Relaxed structures: BiFeO3

Biaxial strain was applied to BiFeO3 in the (0001) plane. Positive strain is tensile. The atoms and the rest of the lattice relaxed, so that the only stress is the imposed one.

BiFeO3 (R3c), -1.2% biaxial strain in the (0001) plane, spin-polarized, relaxed in PBEsol (VASP):
{"group": "R3c", "cell": {"a": 5.479, "c": 13.784}, "sites": [["Bi", "6a", 0, 0, 0.4956], ["Fe", "6a", 0, 0, 0.2219], ["O", "18b", 0.1028, 0.3504, 0.2865]]}

BiFeO3 (R3c), +2.4% biaxial strain in the (0001) plane, other dimensions held, spin-polarized, relaxed in PBEsol (VASP):
{"group": "R3c", "cell": {"a": 5.678, "c": 13.633}, "sites": [["Bi", "6a", 0, 0, 0.4987], ["Fe", "6a", 0, 0, 0.224], ["O", "18b", 0.1033, 0.3505, 0.2847]]}
